Relaxed structures: WO3

One point defect at a time was put into WO3: O vacancy (site 2 of 6); O vacancy (site 6 of 6). The perfect cell has 32 atoms. Its lattice was held, and the atoms relaxed.

A neutral O vacancy (site 2 of 6) in WO3 (P21/c), 32-atom cell, spin-polarized, relaxed in r2SCAN (doubtful: the result may have an error that comes from the set-up or the analysis):
31
Lattice="0 -7.349 0 -7.5707 0 0.0542 0.0791 0 -7.7583" pbc="T T T"
O 0.049 -5.659 -7.721
W -0.089 -1.831 -6.069
W -3.544 -5.438 -5.99
O -0.156 -3.699 -5.989
O -3.95 -7.278 -5.949
O -5.621 -2.064 -5.831
O -1.865 -1.582 -5.842
O -1.813 -5.756 -5.681
O -5.5 -5.256 -5.651
W -3.865 -1.788 -5.589
O -7.234 -0.009 -5.638
W -7.316 -5.506 -5.536
O -3.451 -3.665 -5.487
O -7.501 -1.989 -3.896
O -7.488 -5.372 -3.781
O -3.788 -1.616 -3.831
O -4.098 -3.714 -2.179
W -7.41 -1.833 -2.135
O -0.296 -0.013 -2.107
O -1.946 -5.248 -1.973
O -1.873 -2.155 -1.98
O -5.71 -5.835 -1.932
O -5.637 -1.574 -1.919
O -3.49 -7.346 -1.795
W -3.953 -5.594 -1.812
O -7.295 -3.688 -1.754
W -3.643 -1.965 -1.755
W -0.183 -5.506 -1.742
O -0.046 -1.693 -0.068
O -3.661 -5.155 0
O -3.753 -2.044 0.021

A neutral O vacancy (site 2 of 6) in WO3 (P21/c), 32-atom cell, spin-polarized, relaxed in PBEsol (doubtful: the result may have an error that comes from the set-up or the analysis):
31
Lattice="0 -7.4628 0 -7.6173 0 0.0076 0.0321 0 -7.7184" pbc="T T T"
O -7.572 -5.625 -7.648
W -0.081 -1.879 -5.998
O -3.845 -7.425 -5.897
W -3.652 -5.581 -5.918
O -1.906 -1.792 -5.851
O -0.027 -3.757 -5.818
O -5.69 -1.954 -5.84
O -7.482 -0.003 -5.765
O -1.867 -5.69 -5.676
W -3.883 -1.864 -5.674
W -7.437 -5.61 -5.565
O -5.579 -5.526 -5.583
O -3.672 -3.753 -5.577
O -7.589 -1.896 -3.926
O -3.801 -1.712 -3.869
O 0.012 -5.588 -3.783
O -3.934 -3.758 -2.188
W -7.495 -1.877 -2.131
O -1.887 -1.982 -1.993
O -5.675 -1.751 -1.983
O -0.133 -0.005 -1.954
O -3.693 -7.408 -1.888
O -5.731 -5.72 -1.919
O -1.977 -5.474 -1.897
O -7.509 -3.746 -1.908
W -3.696 -1.867 -1.859
W -3.936 -5.566 -1.792
W -0.138 -5.608 -1.746
O -0.009 -1.855 -0.072
O -3.85 -5.35 0.005
O -3.798 -1.986 -0.043

A neutral O vacancy (site 6 of 6) in WO3 (P21/c), 32-atom cell, relaxed in r2SCAN (doubtful: the result may have an error that comes from the set-up or the analysis):
31
Lattice="0 -7.349 0 -7.5707 0 0.0542 0.0791 0 -7.7583" pbc="T T T"
O 0.048 -5.658 -7.71
O -3.438 -1.985 -7.612
W -3.927 -5.489 -6.014
O -0.335 -3.619 -5.982
W -7.334 -1.861 -5.985
O -4.01 -0.038 -5.964
O -1.943 -5.758 -5.859
O -5.563 -2.17 -5.759
O -5.736 -5.292 -5.748
W -0.166 -5.504 -5.611
O -3.505 -3.688 -5.601
W -3.753 -1.844 -5.583
O -7.43 -0.048 -5.606
O -3.781 -5.679 -3.897
O -0.108 -5.339 -3.859
O -7.48 -1.992 -3.903
O -3.465 -1.634 -3.858
O -0.181 -7.342 -2.11
W -3.933 -5.509 -2.144
O -3.96 -3.625 -2.072
W -7.324 -1.817 -2.129
O -5.708 -5.728 -1.977
O -1.923 -5.26 -1.861
O -1.746 -2.061 -1.891
O -5.537 -1.597 -1.926
O -3.5 -7.323 -1.722
W -0.147 -5.49 -1.712
O -7.274 -3.664 -1.74
W -3.505 -1.834 -1.657
O -3.943 -5.325 -0.009
O -7.49 -1.667 0.021
